Relaxed structures: Hf4C3N

One point defect at a time was put into Hf4C3N: N vacancy; Hf vacancy (next to 4 C and 2 N); O interstitial. The perfect cell has 32 atoms. Its lattice was held, and the atoms relaxed.

A neutral N vacancy in Hf4C3N (Pm-3m), 32-atom cell, relaxed in r2SCAN (VASP):
{"group": "Im-3m", "cell": {"a": 9.206}, "sites": [["C", "24h", 0, 0.2494, 0.2494], ["Hf", "8c", 0.25, 0.25, 0.25], ["Hf", "12d", 0, 0.25, 0.5], ["Hf", "12e", 0, 0, 0.2589], ["N", "6b", 0, 0, 0.5]]}

A neutral Hf vacancy (next to 4 C and 2 N) in Hf4C3N (Pm-3m), 32-atom cell, relaxed in r2SCAN (VASP):
{"group": "I4/mmm", "cell": {"a": 9.206, "c": 9.206}, "sites": [["C", "8f", 0.25, 0.25, 0.25], ["C", "8i", 0, 0.2605, 0], ["C", "8j", 0, 0.2502, 0.5], ["Hf", "2b", 0, 0, 0.5], ["Hf", "4c", 0, 0.5, 0], ["Hf", "8h", 0.248, 0.248, 0], ["Hf", "16n", 0, 0.2456, 0.2462], ["N", "4d", 0, 0.5, 0.25], ["N", "4e", 0, 0, 0.264]]}

A neutral O interstitial in Hf4C3N (Pm-3m), 32-atom cell, relaxed in r2SCAN (VASP):
{"group": "R3m", "cell": {"a": 13.019, "c": 7.973}, "sites": [["C", "9b", 0.0931, 0.1861, 0.6532], ["C", "9b", 0.1671, 0.0835, 0.3361], ["C", "18c", 0.0007, 0.249, 0.9988], ["Hf", "3a", 0, 0, 0.5018], ["Hf", "9b", 0.0829, 0.1658, 0.1676], ["Hf", "9b", 0.1671, 0.3341, 0.8323], ["Hf", "9b", 0.1701, 0.085, 0.8325], ["Hf", "18c", 0.083, 0.4164, 0.166], ["N", "3a", 0, 0, 0.0397], ["N", "9b", 0.1675, 0.335, 0.3319], ["O", "3a", 0, 0, 0.7585]]}

A neutral O interstitial in Hf4C3N (Pm-3m), 32-atom cell, relaxed in PBEsol (VASP):
{"group": "R3m", "cell": {"a": 12.946, "c": 7.928}, "sites": [["C", "9b", 0.0925, 0.1851, 0.6544], ["C", "9b", 0.1668, 0.0834, 0.3353], ["C", "18c", 0.0005, 0.2493, 0.9993], ["Hf", "3a", 0, 0, 0.4996], ["Hf", "9b", 0.0831, 0.1662, 0.1674], ["Hf", "9b", 0.1671, 0.3341, 0.8328], ["Hf", "9b", 0.1704, 0.0852, 0.8329], ["Hf", "18c", 0.083, 0.4161, 0.1661], ["N", "3a", 0, 0, 0.0364], ["N", "9b", 0.1673, 0.3345, 0.3324], ["O", "3a", 0, 0, 0.756]]}
